Relaxed structures: Sc5GeS5

In Sc5GeS5, one S atom in 20 (site 2 of 3) was replaced by N, Cl or Se. All runs used one cell of 44 atoms, in which the atoms and the lattice relaxed.

N substituting for S (site 2 of 3) in Sc5GeS5 (C2/m), 1 in 20, relaxed in r2SCAN:
44
Lattice="-2.3482 5.2322 7.0196 -2.3482 -5.2322 7.0196 11.7426 0 -0.0335" pbc="T T T"
Sc 0.152 0 0.277
S 9.354 0 1.109
Sc 3.41 0 1.283
N 1.49 0 2.254
Sc 7.011 0 2.34
S -1.166 -2.55 3.51
S 4.696 0 3.486
S -1.166 2.55 3.51
Sc 2.294 0 4.44
Sc 8.253 -2.633 4.627
Sc 8.253 2.633 4.627
S 2.298 -2.595 4.652
S 8.167 0 4.67
S 2.298 2.595 4.652
Sc -0.042 -2.619 5.78
Sc 5.818 0 5.761
Sc -0.042 2.619 5.78
S 5.913 -2.619 5.873
S 0.025 0 5.872
S 5.913 2.619 5.873
Ge 3.48 0 6.948
Ge -2.341 -2.633 7.04
Sc 3.511 -2.616 6.99
Ge -2.341 2.633 7.04
Sc 3.511 2.616 6.99
Sc -2.331 0 7.068
S 1.136 -2.619 8.129
S 7.001 0 8.124
S 1.136 2.619 8.129
Sc 7.088 -2.625 8.235
Sc 1.175 0 8.242
Sc 7.088 2.625 8.235
S 4.731 -2.614 9.333
S -1.134 0 9.345
Sc 4.662 0 9.349
S 4.731 2.614 9.333
Sc -1.169 -2.932 9.39
Sc -1.169 2.932 9.39
S 2.337 0 10.507
Sc -0.007 0 11.615
S 5.824 0 11.693
Sc 3.478 0 12.788
S -2.324 0 12.896
Ge 1.133 0 14.019

N substituting for S (site 2 of 3) in Sc5GeS5 (C2/m), 1 in 20, relaxed in PBEsol:
44
Lattice="-2.3129 5.1735 6.9305 -2.3129 -5.1735 6.9305 11.568 0 -0.0324" pbc="T T T"
Ge 5.743 0 -0.017
Sc 0.151 0 0.298
S 9.229 0 1.116
Sc 3.347 0 1.266
N 1.447 0 2.23
Sc 6.922 0 2.325
S 4.625 0 3.443
S -1.149 -2.536 3.466
S -1.149 2.536 3.466
Sc 2.234 0 4.365
S 2.301 -2.569 4.588
Sc 8.115 -2.605 4.554
S 8.085 0 4.599
S 2.301 2.569 4.588
Sc 8.115 2.605 4.554
Sc -0.016 -2.59 5.707
Sc 5.757 0 5.685
Sc -0.016 2.59 5.707
S 5.813 -2.589 5.78
S 0.012 0 5.777
S 5.813 2.589 5.78
Ge -2.309 -2.601 6.948
Sc 3.462 -2.586 6.902
Ge 3.426 0 6.852
Ge -2.309 2.601 6.948
Sc 3.462 2.586 6.902
Sc -2.303 0 6.961
S 1.134 -2.587 8.046
S 6.91 0 8.038
S 1.134 2.587 8.046
Sc 6.957 -2.594 8.132
Sc 1.14 0 8.138
Sc 6.957 2.594 8.132
S 4.623 -2.584 9.222
S -1.155 0 9.232
Sc 4.609 0 9.244
S 4.623 2.584 9.222
Sc -1.145 -2.858 9.279
Sc -1.145 2.858 9.279
S 2.304 0 10.375
Sc -0.018 0 11.461
S 5.779 0 11.554
Sc 3.451 0 12.627
S -2.303 0 12.72

N substituting for S (site 2 of 3) in Sc5GeS5 (C2/m), 1 in 20, relaxed in HSE06:
44
Lattice="-2.3448 5.2246 7.0064 -2.3448 -5.2246 7.0064 11.7194 0 -0.0354" pbc="T T T"
Sc 0.155 0 0.287
S 9.332 0 1.104
Sc 3.402 0 1.28
N 1.491 0 2.257
Sc 6.997 0 2.332
S -1.164 -2.546 3.504
S 4.689 0 3.48
S -1.164 2.546 3.504
Sc 2.288 0 4.427
S 2.292 -2.591 4.64
Sc 8.239 -2.631 4.615
S 2.292 2.591 4.64
Sc 8.239 2.631 4.615
S 8.149 0 4.658
Sc -0.042 -2.616 5.772
Sc 5.808 0 5.752
Sc -0.042 2.616 5.772
S 5.904 -2.615 5.861
S 0.025 0 5.861
S 5.904 2.615 5.861
Ge 3.468 0 6.93
Ge -2.338 -2.629 7.027
Sc 3.504 -2.612 6.975
Ge -2.338 2.629 7.027
Sc 3.504 2.612 6.975
Sc -2.327 0 7.056
S 1.132 -2.614 8.112
S 6.982 0 8.107
S 1.132 2.614 8.112
Sc 7.071 -2.621 8.216
Sc 1.168 0 8.225
Sc 7.071 2.621 8.216
S 4.722 -2.611 9.317
S -1.133 0 9.33
Sc 4.647 0 9.325
S 4.722 2.611 9.317
Sc -1.169 -2.93 9.373
Sc -1.169 2.93 9.373
S 2.329 0 10.486
Sc -0.01 0 11.593
S 5.805 0 11.663
Sc 3.47 0 12.763
S -2.32 0 12.872
Ge 1.126 0 13.992

Cl substituting for S (site 2 of 3) in Sc5GeS5 (C2/m), 1 in 20, relaxed in r2SCAN:
44
Lattice="-2.3232 5.2627 7.0589 -2.3232 -5.2627 7.0589 11.7713 0 0.0175" pbc="T T T"
S 9.389 0 1.129
Sc 3.639 0 1.234
Cl 1.193 0 2.388
Sc 7.053 0 2.398
S -1.15 -2.615 3.524
S 4.708 0 3.542
S -1.15 2.615 3.524
S 2.335 -2.623 4.705
Sc 8.278 -2.618 4.682
S 8.229 0 4.712
S 2.335 2.623 4.705
Sc 8.278 2.618 4.682
Sc 2.44 0 4.781
Sc -0.008 -2.633 5.825
Sc 5.879 0 5.832
Sc -0.008 2.633 5.825
S 5.955 -2.63 5.944
S 0.082 0 5.938
S 5.955 2.63 5.944
Sc 9.433 0 7.049
Ge -2.322 -2.636 7.059
Sc 3.571 -2.633 7.08
Ge 3.575 0 7.095
Ge -2.322 2.636 7.059
Sc 3.571 2.633 7.08
S 1.154 -2.643 8.203
S 7.057 0 8.196
S 1.154 2.643 8.203
Sc 7.134 -2.63 8.309
Sc 1.26 0 8.317
Sc 7.134 2.63 8.309
S 4.786 -2.634 9.424
Sc -1.18 -2.519 9.443
S -1.111 0 9.419
Sc -1.18 2.519 9.443
S 4.786 2.634 9.424
Sc 4.726 0 9.462
S 2.398 0 10.598
S 5.908 0 11.749
Sc 0.09 0 11.751
Sc 3.552 0 12.872
S -2.257 0 13.028
Sc 7.053 0 14.013
Ge 1.255 0 14.122

Cl substituting for S (site 2 of 3) in Sc5GeS5 (C2/m), 1 in 20, relaxed in PBEsol:
44
Lattice="-2.2881 5.2016 6.9681 -2.2881 -5.2016 6.9681 11.5903 0 0.0162" pbc="T T T"
S 9.256 0 1.133
Sc 3.553 0 1.221
Cl 1.136 0 2.357
Sc 6.958 0 2.377
S -1.133 -2.585 3.479
S 4.637 0 3.496
S -1.133 2.585 3.479
S 2.337 -2.595 4.639
Sc 8.137 -2.59 4.609
S 8.138 0 4.645
S 2.337 2.595 4.639
Sc 8.137 2.59 4.609
Sc 2.385 0 4.697
Sc 0.016 -2.602 5.748
Sc 0.016 2.602 5.748
S 5.849 -2.6 5.849
S 0.065 0 5.842
Sc 5.812 0 5.754
S 5.849 2.6 5.849
Ge -2.287 -2.604 6.968
Sc 3.513 -2.602 6.986
Ge 3.518 0 7.001
Sc 9.29 0 6.962
Ge -2.287 2.604 6.968
Sc 3.513 2.602 6.986
S 1.151 -2.61 8.114
S 6.961 0 8.108
S 1.151 2.61 8.114
Sc 6.999 -2.599 8.203
Sc 1.213 0 8.21
Sc 6.999 2.599 8.203
S 4.674 -2.603 9.309
Sc -1.147 -2.5 9.334
S -1.131 0 9.304
Sc -1.147 2.5 9.334
S 4.674 2.603 9.309
Sc 4.666 0 9.35
S 2.361 0 10.461
Sc 0.07 0 11.587
S 5.854 0 11.592
Sc 3.522 0 12.703
S -2.236 0 12.84
Ge 1.235 0 13.939
Sc 6.953 0 13.85

Cl substituting for S (site 2 of 3) in Sc5GeS5 (C2/m), 1 in 20, relaxed in HSE06:
44
Lattice="-2.3181 5.2527 7.0444 -2.3181 -5.2527 7.0444 11.7406 0 0.0159" pbc="T T T"
S 9.363 0 1.124
Sc 3.628 0 1.228
Cl 1.194 0 2.389
Sc 7.032 0 2.393
S -1.147 -2.611 3.516
S 4.694 0 3.534
S -1.147 2.611 3.516
S 2.328 -2.617 4.691
Sc 8.256 -2.612 4.671
S 8.208 0 4.698
S 2.328 2.617 4.691
Sc 8.256 2.612 4.671
Sc 2.436 0 4.774
Sc -0.006 -2.628 5.815
Sc 5.866 0 5.82
Sc -0.006 2.628 5.815
S 5.94 -2.625 5.93
S 0.083 0 5.925
S 5.94 2.625 5.93
Ge -2.317 -2.632 7.044
Sc 9.407 0 7.033
Ge -2.317 2.632 7.044
Sc 3.561 -2.628 7.065
Ge 3.566 0 7.082
Sc 3.561 2.628 7.065
S 1.147 -2.638 8.186
S 7.036 0 8.178
S 1.147 2.638 8.186
Sc 7.11 -2.624 8.288
Sc 1.254 0 8.298
Sc 7.11 2.624 8.288
S 4.772 -2.63 9.407
Sc -1.181 -2.511 9.423
S -1.109 0 9.402
Sc 4.711 0 9.444
Sc -1.181 2.511 9.423
S 4.772 2.63 9.407
S 2.39 0 10.576
Sc 0.092 0 11.726
S 5.892 0 11.719
Sc 3.545 0 12.844
S -2.251 0 13.002
Sc 7.03 0 13.979
Ge 1.252 0 14.092

Se substituting for S (site 2 of 3) in Sc5GeS5 (C2/m), 1 in 20, relaxed in r2SCAN:
44
Lattice="-2.3338 5.2707 7.0693 -2.3338 -5.2707 7.0693 11.785 0 0.0044" pbc="T T T"
Ge 5.897 0 0.005
S 9.384 0 1.116
Sc 3.592 0 1.246
Se 1.132 0 2.392
Sc 7.059 0 2.391
S 4.731 0 3.54
S 2.335 -2.641 4.721
Sc 8.288 -2.631 4.68
Sc 2.422 0 4.727
S 8.23 0 4.712
S 2.335 2.641 4.721
Sc 8.288 2.631 4.68
Sc -0.018 -2.635 5.823
Sc 5.879 0 5.827
Sc -0.018 2.635 5.823
S 5.959 -2.635 5.948
S 5.959 2.635 5.948
S 0.073 0 5.957
Sc 3.562 -2.636 7.076
Ge 9.451 -2.632 7.068
Ge 3.572 0 7.086
Sc 9.449 0 7.06
Sc 3.562 2.636 7.076
Ge 9.451 2.632 7.068
S 1.16 -2.634 8.194
S 7.055 0 8.192
S 1.16 2.634 8.194
Sc 7.137 -2.632 8.315
Sc 1.254 0 8.319
Sc 7.137 2.632 8.315
S 4.788 -2.636 9.426
S -1.103 0 9.426
S 4.788 2.636 9.426
Sc -1.17 -2.581 9.456
Sc 4.724 0 9.463
Sc -1.17 2.581 9.456
S 8.281 -2.609 10.608
S 2.394 0 10.607
S 8.281 2.609 10.608
Sc 0.069 0 11.763
S 5.883 0 11.772
Sc 3.537 0 12.893
S -2.263 0 13.019
Sc 7.091 0 14.08

Se substituting for S (site 2 of 3) in Sc5GeS5 (C2/m), 1 in 20, relaxed in PBEsol:
44
Lattice="-2.296 5.2103 6.9792 -2.296 -5.2103 6.9792 11.6034 0 0.0074" pbc="T T T"
Ge 5.805 0 0.007
S 9.252 0 1.121
Sc 3.509 0 1.235
Se 1.067 0 2.373
Sc 6.965 0 2.374
S 4.659 0 3.496
Sc 8.148 -2.601 4.612
S 8.142 0 4.648
Sc 8.148 2.601 4.612
S 2.339 -2.61 4.655
Sc 2.374 0 4.656
S 2.339 2.61 4.655
Sc 0.008 -2.605 5.747
Sc 0.008 2.605 5.747
Sc 5.815 0 5.752
S 5.855 -2.605 5.857
S 0.061 0 5.864
S 5.855 2.605 5.857
Ge -2.295 -2.602 6.975
Sc 3.509 -2.606 6.987
Ge 3.52 0 6.998
Sc 9.306 0 6.975
Ge -2.295 2.602 6.975
Sc 3.509 2.606 6.987
S 1.158 -2.604 8.107
S 6.961 0 8.108
S 1.158 2.604 8.107
Sc 7.005 -2.602 8.214
Sc 1.212 0 8.216
Sc 7.005 2.602 8.214
Sc -1.133 -2.551 9.349
S 4.679 -2.606 9.315
S -1.121 0 9.313
Sc -1.133 2.551 9.349
S 4.679 2.606 9.315
Sc 4.667 0 9.356
S 8.157 -2.58 10.475
S 2.359 0 10.473
S 8.157 2.58 10.475
Sc 0.057 0 11.602
S 5.832 0 11.615
Sc 3.509 0 12.727
S -2.238 0 12.837
Sc 6.985 0 13.901

Se substituting for S (site 2 of 3) in Sc5GeS5 (C2/m), 1 in 20, relaxed in HSE06:
44
Lattice="-2.3295 5.2615 7.0547 -2.3295 -5.2615 7.0547 11.756 0 0.002" pbc="T T T"
Ge 5.882 0 0.005
S 9.359 0 1.112
Sc 3.578 0 1.241
Se 1.125 0 2.39
Sc 7.04 0 2.386
S 4.719 0 3.532
S 2.327 -2.637 4.708
Sc 8.267 -2.626 4.668
Sc 2.417 0 4.716
S 8.207 0 4.698
S 2.327 2.637 4.708
Sc 8.267 2.626 4.668
Sc -0.016 -2.63 5.812
Sc 5.866 0 5.815
Sc -0.016 2.63 5.812
S 5.945 -2.63 5.935
S 0.074 0 5.944
S 5.945 2.63 5.935
Sc 9.424 0 7.041
Sc 3.552 -2.632 7.062
Ge 9.427 -2.627 7.051
Ge 3.563 0 7.071
Sc 3.552 2.632 7.062
Ge 9.427 2.627 7.051
S 1.153 -2.629 8.175
S 7.034 0 8.173
S 1.153 2.629 8.175
Sc 7.116 -2.628 8.294
Sc 1.247 0 8.298
Sc 7.116 2.628 8.294
Sc -1.17 -2.575 9.436
S 4.776 -2.632 9.407
S -1.1 0 9.409
Sc 4.71 0 9.444
Sc -1.17 2.575 9.436
S 4.776 2.632 9.407
S 8.258 -2.604 10.583
S 2.386 0 10.584
S 8.258 2.604 10.583
Sc 0.068 0 11.739
S 5.865 0 11.744
Sc 3.528 0 12.867
S -2.258 0 12.992
Sc 7.07 0 14.046
